Relaxed structures: MgNiO2

In MgNiO2, every Mg atom was replaced by Mn, Cu or Zn. Each began in the structure of MgNiO2, and the atoms and the lattice relaxed within its symmetry.

MgNiO2 (Pmmm), spin-polarized, relaxed in N12 (VASP):
{"group": "Pmmm", "cell": {"a": 2.92, "b": 2.924, "c": 4.124}, "sites": [["Mg", "1a", 0, 0, 0], ["Ni", "1h", 0.5, 0.5, 0.5], ["O", "1c", 0, 0, 0.5], ["O", "1f", 0.5, 0.5, 0]]}

MnNiO2 (Cmmm), spin-polarized, relaxed in PBEsol (our DFT code):
{"group": "Cmmm", "cell": {"a": 6.02, "b": 8.339, "c": 2.996}, "sites": [["Mn", "4e", 0.25, 0.25, 0], ["Ni", "2c", 0, 0.5, 0.5], ["Ni", "2d", 0, 0, 0.5], ["O", "4g", 0.2361, 0.5, 0], ["O", "4j", 0, 0.2418, 0.5]]}

MnNiO2 (Cmmm), spin-polarized, relaxed in N12 (VASP):
{"group": "Cmmm", "cell": {"a": 5.969, "b": 8.283, "c": 2.975}, "sites": [["Mn", "4e", 0.25, 0.25, 0], ["Ni", "2c", 0, 0.5, 0.5], ["Ni", "2d", 0, 0, 0.5], ["O", "4g", 0.2393, 0.5, 0], ["O", "4j", 0, 0.2438, 0.5]]}

CuNiO2 (Pmmm), spin-polarized, unstable to distortion according to a learned potential, relaxed in PBEsol (our DFT code):
{"group": "Pmmm", "cell": {"a": 2.925, "b": 2.936, "c": 4.153}, "sites": [["Cu", "1a", 0, 0, 0], ["Ni", "1h", 0.5, 0.5, 0.5], ["O", "1c", 0, 0, 0.5], ["O", "1f", 0.5, 0.5, 0]]}

CuNiO2 (Pmmm), spin-polarized, unstable to distortion according to a learned potential, relaxed in N12 (VASP):
{"group": "Pmmm", "cell": {"a": 2.922, "b": 2.927, "c": 4.143}, "sites": [["Cu", "1a", 0, 0, 0], ["Ni", "1h", 0.5, 0.5, 0.5], ["O", "1c", 0, 0, 0.5], ["O", "1f", 0.5, 0.5, 0]]}

CuNiO2 (started in Pmmm), spin-polarized, unstable to distortion according to a learned potential, relaxed in r2SCAN (our DFT code) (doubtful):
{"group": "Cmmm", "cell": {"a": 5.913, "b": 8.355, "c": 2.96}, "sites": [["Cu", "4e", 0.25, 0.25, 0], ["Ni", "2c", 0, 0.5, 0.5], ["Ni", "2d", 0, 0, 0.5], ["O", "4g", 0.2498, 0, 0], ["O", "4j", 0, 0.2499, 0.5]]}

CuNiO2 (started in Pmmm), spin-polarized, unstable to distortion according to a learned potential, relaxed in HSE06 (our DFT code) (doubtful):
{"group": "Cmmm", "cell": {"a": 5.769, "b": 9.006, "c": 2.887}, "sites": [["Cu", "4e", 0.25, 0.25, 0], ["Ni", "2c", 0, 0.5, 0.5], ["Ni", "2d", 0, 0, 0.5], ["O", "4g", 0.2498, 0.5, 0], ["O", "4j", 0, 0.2497, 0.5]]}

ZnNiO2 (Pmmm), spin-polarized, relaxed in N12 (VASP):
{"group": "Pmmm", "cell": {"a": 2.955, "b": 2.958, "c": 4.187}, "sites": [["Ni", "1h", 0.5, 0.5, 0.5], ["O", "1c", 0, 0, 0.5], ["O", "1f", 0.5, 0.5, 0], ["Zn", "1a", 0, 0, 0]]}

MnNiO2 (Cmmm), held on the lattice of MgNiO2, spin-polarized, relaxed in PBEsol (our DFT code) (doubtful):
{"group": "Cmmm", "cell": {"a": 5.877, "b": 8.299, "c": 2.943}, "sites": [["Mn", "4e", 0.25, 0.25, 0], ["Ni", "2c", 0, 0.5, 0.5], ["Ni", "2d", 0, 0, 0.5], ["O", "4g", 0.2466, 0.5, 0], ["O", "4j", 0, 0.25, 0.5]]}

MnNiO2 (Cmmm), held on the lattice of MgNiO2, spin-polarized, relaxed in N12 (VASP):
{"group": "Cmmm", "cell": {"a": 5.84, "b": 8.248, "c": 2.924}, "sites": [["Mn", "4e", 0.25, 0.25, 0], ["Ni", "2c", 0, 0.5, 0.5], ["Ni", "2d", 0, 0, 0.5], ["O", "4g", 0.2419, 0.5, 0], ["O", "4j", 0, 0.2441, 0.5]]}

MnNiO2 (Cmmm), held on the lattice of MgNiO2, spin-polarized, relaxed in r2SCAN (our DFT code):
{"group": "Cmmm", "cell": {"a": 5.907, "b": 8.342, "c": 2.956}, "sites": [["Mn", "4e", 0.25, 0.25, 0], ["Ni", "2c", 0, 0.5, 0.5], ["Ni", "2d", 0, 0, 0.5], ["O", "4g", 0.2494, 0.5, 0], ["O", "4j", 0, 0.2505, 0.5]]}

MnNiO2 (Cmmm), held on the lattice of MgNiO2, spin-polarized, relaxed in HSE06 (our DFT code):
{"group": "Cmmm", "cell": {"a": 5.916, "b": 8.351, "c": 2.96}, "sites": [["Mn", "4e", 0.25, 0.25, 0], ["Ni", "2c", 0, 0.5, 0.5], ["Ni", "2d", 0, 0, 0.5], ["O", "4g", 0.2498, 0.5, 0], ["O", "4j", 0, 0.2504, 0.5]]}
